CuZn4O5 (Imm2)

CuZn4O5 was built from MgZn4O5 (Imm2; itself made from ZnO by substitution) by replacing Mg by Cu.

Method
The geometry is from PBEsol (VASP, 520 eV cutoff) under symmetry constraints. Values from the machine-learned potential MACE-MPA-0 follow a separate relaxation.

Computing times, on virtual CPUs of a shared server
Method | k-points | One run
PBEsol (VASP) | 10×10×10 | 6.4 min on 8 CPUs
MACE-MPA-0 | n/a | under 1 s on 1 CPU
One run is the wall time to compute the 10-atom cell from scratch, at fixed geometry with those k-points, plus any analysis of its bands, orbitals and charges, which differs between methods.

The density of states is a broadened average over interpolated bands, and can be 20% or more from the value at the Fermi level itself. PBEsol often misses the gap of magnetic compounds like this one. The spins were started parallel, and another order may lie lower.

Properties
Formation energy (eV/atom): PBEsol gives −1.244, MACE-MPA-0 gives −1.339
Spin moment per atom (μB): PBEsol gives 0.09
Volume per atom (Å³): PBEsol gives 11.74, MACE-MPA-0 gives 12.36
Bulk modulus (GPa): MACE-MPA-0 gives 123
Density of states at E_F (states/eV per atom): PBEsol gives 0.40

It has no band gap in PBEsol, and the states at the Fermi level are mainly Cu d and O p.

Stability
At 0 K, MACE-MPA-0 finds no imaginary vibration in a supercell of 80 atoms.

Structure
The crystal is orthorhombic (Imm2). Its primitive cell in POSCAR format:
CuZn4O5
1.0
-3.2134 0 0
0 0 -4.5464
1.6067 -8.0332 -2.2732
O Cu Zn
5 1 4
Direct
0.4006 0.3468 0.8012
0.8001 0.9492 0.6002
0.1999 0.5494 0.3998
0.5994 0.148 0.1988
0 0.7464 0
0.5 0.5123 0
0.9001 0.101 0.8002
0.3008 0.6971 0.6016
0.6992 0.2987 0.3984
0.0999 0.9012 0.1998